Relaxed structures: Sn2GeSi3N8

In Sn2GeSi3N8, one Si atom in 6 (6-fold site) was replaced by Al, In or Sb. All runs used one cell of 28 atoms, in which the atoms and the lattice relaxed.

Sn2GeSi3N8 (C2/m), relaxed in SG4 (VASP):
{"group": "C2/m", "cell": {"a": 10.08, "b": 5.866, "c": 5.842, "beta": 125.12}, "sites": [["Ge", "2c", 0, 0, 0.5], ["N", "4i", 0.2346, 0, 0.2245], ["N", "4i", 0.2409, 0, 0.7474], ["N", "8j", 0.0074, 0.2372, 0.7655], ["Si", "2a", 0, 0, 0], ["Si", "4i", 0.132, 0.5, 0.8841], ["Sn", "4f", 0.25, 0.25, 0.5]]}

Sn2GeSi3N8 (C2/m), relaxed in r2SCAN+D3(BJ) (our DFT code):
{"group": "C2/m", "cell": {"a": 10.057, "b": 5.855, "c": 5.828, "beta": 125.13}, "sites": [["Ge", "2c", 0, 0, 0.5], ["N", "4i", 0.2351, 0, 0.2257], ["N", "4i", 0.2413, 0, 0.7473], ["N", "8j", 0.007, 0.2373, 0.7646], ["Si", "2a", 0, 0, 0], ["Si", "4i", 0.1324, 0.5, 0.8845], ["Sn", "4f", 0.25, 0.25, 0.5]]}

Al substituting for Si (6-fold site) in Sn2GeSi3N8 (C2/m), 1 in 6, spin-polarized, relaxed in r2SCAN (our DFT code):
{"group": "C2/m", "cell": {"a": 10.107, "b": 5.894, "c": 10.161, "beta": 109.21}, "sites": [["Al", "2a", 0, 0, 0], ["Ge", "4i", 0.2488, 0, 0.2499], ["N", "4i", 0.1131, 0.5, 0.3794], ["N", "4i", 0.1169, 0, 0.8729], ["N", "4i", 0.1257, 0, 0.3684], ["N", "4i", 0.1258, 0.5, 0.8672], ["N", "8j", 0.117, 0.2646, 0.6232], ["N", "8j", 0.1222, 0.2437, 0.1302], ["Si", "2d", 0, 0.5, 0.5], ["Si", "4i", 0.0595, 0, 0.6889], ["Si", "4i", 0.0615, 0.5, 0.1924], ["Sn", "4e", 0.25, 0.25, 0], ["Sn", "4f", 0.25, 0.25, 0.5]]}

Al substituting for Si (6-fold site) in Sn2GeSi3N8 (C2/m), 1 in 6, spin-polarized, relaxed in PBEsol (our DFT code):
{"group": "C2/m", "cell": {"a": 10.117, "b": 5.898, "c": 10.178, "beta": 109.22}, "sites": [["Al", "2a", 0, 0, 0], ["Ge", "4i", 0.2489, 0, 0.2499], ["N", "4i", 0.1126, 0.5, 0.3793], ["N", "4i", 0.1166, 0, 0.8727], ["N", "4i", 0.1257, 0, 0.3683], ["N", "4i", 0.1259, 0.5, 0.867], ["N", "8j", 0.1165, 0.2649, 0.623], ["N", "8j", 0.122, 0.2434, 0.1302], ["Si", "2d", 0, 0.5, 0.5], ["Si", "4i", 0.0599, 0, 0.6886], ["Si", "4i", 0.0616, 0.5, 0.1923], ["Sn", "4e", 0.25, 0.25, 0], ["Sn", "4f", 0.25, 0.25, 0.5]]}

Al substituting for Si (6-fold site) in Sn2GeSi3N8 (C2/m), 1 in 6, spin-polarized, relaxed in r2SCAN+D3(BJ) (our DFT code):
{"group": "C2/m", "cell": {"a": 10.076, "b": 5.876, "c": 10.131, "beta": 109.21}, "sites": [["Al", "2a", 0, 0, 0], ["Ge", "4i", 0.2488, 0, 0.2499], ["N", "4i", 0.113, 0.5, 0.3793], ["N", "4i", 0.1168, 0, 0.8729], ["N", "4i", 0.1256, 0, 0.3684], ["N", "4i", 0.1257, 0.5, 0.867], ["N", "8j", 0.1169, 0.2645, 0.6233], ["N", "8j", 0.1222, 0.2437, 0.1304], ["Si", "2d", 0, 0.5, 0.5], ["Si", "4i", 0.0596, 0, 0.6889], ["Si", "4i", 0.0616, 0.5, 0.1924], ["Sn", "4e", 0.25, 0.25, 0], ["Sn", "4f", 0.25, 0.25, 0.5]]}

In substituting for Si (6-fold site) in Sn2GeSi3N8 (C2/m), 1 in 6, relaxed in r2SCAN (our DFT code):
{"group": "C2/m", "cell": {"a": 10.195, "b": 5.949, "c": 10.292, "beta": 109.32}, "sites": [["Ge", "4i", 0.2437, 0.5, 0.7457], ["In", "2a", 0, 0, 0], ["N", "4i", 0.1136, 0.5, 0.3814], ["N", "4i", 0.1244, 0.5, 0.8677], ["N", "4i", 0.1258, 0, 0.3692], ["N", "4i", 0.1262, 0, 0.8655], ["N", "8j", 0.1156, 0.2665, 0.6203], ["N", "8j", 0.133, 0.2539, 0.1397], ["Si", "2d", 0, 0.5, 0.5], ["Si", "4i", 0.0591, 0, 0.6845], ["Si", "4i", 0.0644, 0.5, 0.1978], ["Sn", "4e", 0.25, 0.25, 0], ["Sn", "4f", 0.25, 0.25, 0.5]]}

In substituting for Si (6-fold site) in Sn2GeSi3N8 (C2/m), 1 in 6, relaxed in PBEsol (our DFT code):
{"group": "C2/m", "cell": {"a": 10.202, "b": 5.952, "c": 10.304, "beta": 109.32}, "sites": [["Ge", "4i", 0.2438, 0.5, 0.7458], ["In", "2a", 0, 0, 0], ["N", "4i", 0.113, 0.5, 0.3814], ["N", "4i", 0.1244, 0.5, 0.8675], ["N", "4i", 0.1259, 0, 0.3689], ["N", "4i", 0.1261, 0, 0.8654], ["N", "8j", 0.1151, 0.2666, 0.6202], ["N", "8j", 0.133, 0.2535, 0.1399], ["Si", "2d", 0, 0.5, 0.5], ["Si", "4i", 0.0593, 0, 0.684], ["Si", "4i", 0.0643, 0.5, 0.1977], ["Sn", "4e", 0.25, 0.25, 0], ["Sn", "4f", 0.25, 0.25, 0.5]]}

In substituting for Si (6-fold site) in Sn2GeSi3N8 (C2/m), 1 in 6, relaxed in r2SCAN+D3(BJ) (our DFT code):
{"group": "C2/m", "cell": {"a": 10.164, "b": 5.931, "c": 10.262, "beta": 109.32}, "sites": [["Ge", "4i", 0.2437, 0.5, 0.7457], ["In", "2a", 0, 0, 0], ["N", "4i", 0.1135, 0.5, 0.3813], ["N", "4i", 0.1243, 0.5, 0.8676], ["N", "4i", 0.1258, 0, 0.3691], ["N", "4i", 0.1262, 0, 0.8654], ["N", "8j", 0.1155, 0.2663, 0.6204], ["N", "8j", 0.133, 0.2539, 0.1398], ["Si", "2d", 0, 0.5, 0.5], ["Si", "4i", 0.0592, 0, 0.6843], ["Si", "4i", 0.0644, 0.5, 0.1978], ["Sn", "4e", 0.25, 0.25, 0], ["Sn", "4f", 0.25, 0.25, 0.5]]}

Sb substituting for Si (6-fold site) in Sn2GeSi3N8 (C2/m), 1 in 6, relaxed in r2SCAN (our DFT code):
{"group": "C2/m", "cell": {"a": 10.309, "b": 5.97, "c": 10.219, "beta": 109.66}, "sites": [["Ge", "4i", 0.2392, 0.5, 0.7438], ["N", "4i", 0.1133, 0.5, 0.3795], ["N", "4i", 0.1233, 0, 0.8684], ["N", "4i", 0.1238, 0.5, 0.8688], ["N", "4i", 0.1257, 0, 0.3696], ["N", "8j", 0.1154, 0.2652, 0.6207], ["N", "8j", 0.1282, 0.2513, 0.1333], ["Sb", "2a", 0, 0, 0], ["Si", "2d", 0, 0.5, 0.5], ["Si", "4i", 0.057, 0, 0.6818], ["Si", "4i", 0.0623, 0.5, 0.1942], ["Sn", "4e", 0.25, 0.25, 0], ["Sn", "4f", 0.25, 0.25, 0.5]]}

Sb substituting for Si (6-fold site) in Sn2GeSi3N8 (C2/m), 1 in 6, relaxed in SG4 (VASP):
{"group": "C2/m", "cell": {"a": 10.298, "b": 5.963, "c": 10.206, "beta": 109.66}, "sites": [["Ge", "4i", 0.2397, 0.5, 0.744], ["N", "4i", 0.1125, 0.5, 0.3795], ["N", "4i", 0.1232, 0, 0.8679], ["N", "4i", 0.1236, 0.5, 0.8685], ["N", "4i", 0.1257, 0, 0.3689], ["N", "8j", 0.1149, 0.2651, 0.6207], ["N", "8j", 0.1283, 0.2511, 0.134], ["Sb", "2a", 0, 0, 0], ["Si", "2d", 0, 0.5, 0.5], ["Si", "4i", 0.0572, 0, 0.681], ["Si", "4i", 0.0622, 0.5, 0.1943], ["Sn", "4e", 0.25, 0.25, 0], ["Sn", "4f", 0.25, 0.25, 0.5]]}

Sb substituting for Si (6-fold site) in Sn2GeSi3N8 (C2/m), 1 in 6, relaxed in r2SCAN+D3(BJ) (our DFT code):
{"group": "C2/m", "cell": {"a": 10.276, "b": 5.95, "c": 10.186, "beta": 109.65}, "sites": [["Ge", "4i", 0.2394, 0.5, 0.7439], ["N", "4i", 0.1132, 0.5, 0.3795], ["N", "4i", 0.1232, 0, 0.8683], ["N", "4i", 0.1237, 0.5, 0.8688], ["N", "4i", 0.1257, 0, 0.3694], ["N", "8j", 0.1153, 0.265, 0.6208], ["N", "8j", 0.1281, 0.2512, 0.1334], ["Sb", "2a", 0, 0, 0], ["Si", "2d", 0, 0.5, 0.5], ["Si", "4i", 0.0571, 0, 0.6816], ["Si", "4i", 0.0622, 0.5, 0.1942], ["Sn", "4e", 0.25, 0.25, 0], ["Sn", "4f", 0.25, 0.25, 0.5]]}
